Relaxed structures from a DFT study of interstitial H in LiNbO3 (R3c)

They can include metastable forms and reference structures, such as a clean host or a free molecule. Learned potentials proposed many of the starting structures, and made any amorphous part.

A periodic cell (HLi16Nb16O48, charge -1), relaxed in DD-RSH-CAM:
81
Lattice="-5.1376 -8.8986 0 -10.2753 0 0 -5.1376 -2.9662 -9.2559" pbc="T T T"
Li -5.141 -2.963 -9.145
Nb -17.993 -10.388 -8.522
Nb -12.835 -10.385 -8.524
Nb -15.412 -5.92 -8.525
Nb -10.274 -5.932 -8.54
O -14.47 -10.603 -7.664
O -17.357 -8.872 -7.658
O -12.243 -8.833 -7.681
O -14.416 -7.231 -7.659
O -9.289 -7.239 -7.665
O -6.783 -6.197 -7.686
O -11.901 -6.144 -7.67
O -9.639 -4.426 -7.666
O -11.803 -2.78 -7.679
O -9.29 -10.621 -7.621
O -14.826 -4.448 -7.616
O -6.713 -2.737 -7.624
Li -10.301 -8.953 -6.956
Li -15.412 -8.901 -6.967
Li -7.648 -4.453 -6.965
Li -12.872 -4.401 -6.953
Nb -12.845 -7.403 -6.232
Nb -7.72 -7.42 -6.232
Nb -10.267 -2.973 -6.231
Nb -5.142 -2.97 -6.02
O -10.944 -10.179 -5.455
O -6.28 -4.395 -5.463
O -8.706 -8.726 -5.351
O -13.48 -5.9 -5.351
O -13.619 -3.235 -5.449
O -16.019 -10.352 -5.348
O -13.857 -8.698 -5.348
O -16.375 -7.649 -5.339
O -11.24 -7.582 -5.334
O -8.374 -5.943 -5.342
O -11.224 -4.282 -5.344
O -8.648 -3.172 -5.342
Li -12.843 -10.345 -4.669
Li -5.167 -5.944 -4.663
Li -12.821 -1.498 -4.666
Li -10.273 -5.931 -4.617
H -5.148 -2.975 -4.342
Nb -15.413 -8.898 -3.916
Nb -10.287 -8.901 -3.942
Nb -7.695 -4.456 -3.94
Nb -12.836 -4.434 -3.94
O -9.674 -7.378 -3.06
O -11.825 -5.736 -3.059
O -9.328 -4.701 -3.067
O -11.903 -9.149 -3.039
O -6.756 -9.126 -3.031
O -14.796 -7.391 -3.027
O -6.681 -5.736 -3.038
O -4.154 -4.715 -3.026
O -7.141 -2.95 -3.013
O -12.239 -2.922 -3.035
O -9.278 -1.29 -3.027
O -4.123 -1.248 -3.023
Li -5.145 -2.972 -2.376
Li -12.821 -7.404 -2.33
Li -7.727 -7.405 -2.324
Li -10.269 -2.994 -2.326
Nb -10.278 -5.934 -1.615
Nb -5.133 -5.939 -1.595
Nb -7.717 -1.479 -1.594
Nb -2.567 -1.474 -1.594
O -10.889 -4.412 -0.751
O -13.467 -8.872 -0.704
O -8.318 -8.857 -0.717
O -11.291 -7.228 -0.749
O -6.14 -7.224 -0.707
O -13.792 -6.167 -0.707
O -8.653 -6.165 -0.745
O -5.744 -4.414 -0.732
O -8.728 -2.772 -0.713
O -3.582 -2.768 -0.728
O -11.234 -1.702 -0.696
O -6.095 -1.715 -0.72
Li -10.283 -8.876 -0.016
Li -7.719 -4.464 -0.02
Li -12.82 -4.449 -0.018

A periodic cell (HLi16Nb16O48, net moment 1 μB), relaxed in DD-RSH-CAM:
81
Lattice="-5.1376 -8.8986 0 -10.2753 0 0 -5.1376 -2.9662 -9.2559" pbc="T T T"
Nb -17.949 -10.378 -8.573
Nb -15.411 -5.977 -8.555
Nb -10.262 -5.92 -8.553
Nb -12.831 -10.414 -8.541
O -14.459 -10.636 -7.667
O -9.311 -10.616 -7.719
O -17.359 -8.871 -7.655
O -14.377 -7.274 -7.685
O -9.24 -7.223 -7.698
O -11.889 -6.211 -7.671
O -6.754 -6.186 -7.655
O -11.823 -2.783 -7.682
O -6.695 -2.823 -7.691
O -14.755 -4.516 -7.627
O -9.662 -4.431 -7.648
O -12.168 -8.972 -7.54
Li -10.109 -8.86 -7.108
Li -15.406 -8.919 -6.973
Li -12.768 -4.478 -6.98
Li -7.69 -4.464 -6.93
Nb -5.043 -3.052 -6.338
Nb -12.86 -7.393 -6.218
Nb -7.712 -7.417 -6.23
Nb -10.287 -2.957 -6.223
H -11.576 -9.834 -6.087
O -16.039 -10.339 -5.355
O -11.114 -10.292 -5.377
O -8.774 -8.724 -5.398
O -13.479 -5.886 -5.353
O -11.318 -4.259 -5.367
O -13.867 -8.698 -5.339
O -16.381 -7.648 -5.326
O -11.252 -7.613 -5.303
O -8.354 -5.927 -5.348
O -6.239 -4.288 -5.313
O -8.702 -3.198 -5.315
O -13.785 -3.147 -5.322
Li -7.728 -10.358 -4.662
Li -5.163 -5.906 -4.65
Li -10.273 -5.882 -4.644
Li -7.801 -1.534 -4.503
Nb -7.635 -4.459 -3.95
Nb -15.412 -8.887 -3.915
Nb -10.285 -8.856 -3.903
Nb -12.841 -4.443 -3.908
O -4.154 -1.294 -3.082
O -11.895 -9.125 -3.005
O -6.768 -9.139 -3.04
O -14.801 -7.389 -3.022
O -9.642 -7.391 -3.013
O -6.692 -5.762 -3.01
O -11.84 -5.73 -3.039
O -9.332 -4.717 -3.039
O -4.197 -4.682 -3.04
O -12.224 -2.934 -3.018
O -7.108 -2.93 -3.013
O -9.269 -1.292 -3.039
Li -10.245 -2.986 -2.377
Li -5.135 -2.962 -2.359
Li -12.826 -7.405 -2.322
Li -7.681 -7.423 -2.322
Nb -10.231 -5.899 -1.62
Nb -5.14 -5.927 -1.599
Nb -7.704 -1.484 -1.595
Nb -2.558 -1.484 -1.609
O -13.462 -8.866 -0.733
O -8.323 -8.863 -0.736
O -11.281 -7.209 -0.75
O -6.151 -7.224 -0.716
O -13.791 -6.153 -0.724
O -8.644 -6.153 -0.681
O -10.899 -4.418 -0.72
O -5.759 -4.42 -0.718
O -8.733 -2.775 -0.724
O -3.597 -2.768 -0.743
O -11.239 -1.713 -0.702
O -6.092 -1.715 -0.698
Li -15.402 -8.879 -0.077
Li -10.28 -8.876 -0.032
Li -2.579 -4.452 -0.024
Li -7.703 -4.415 -0.041
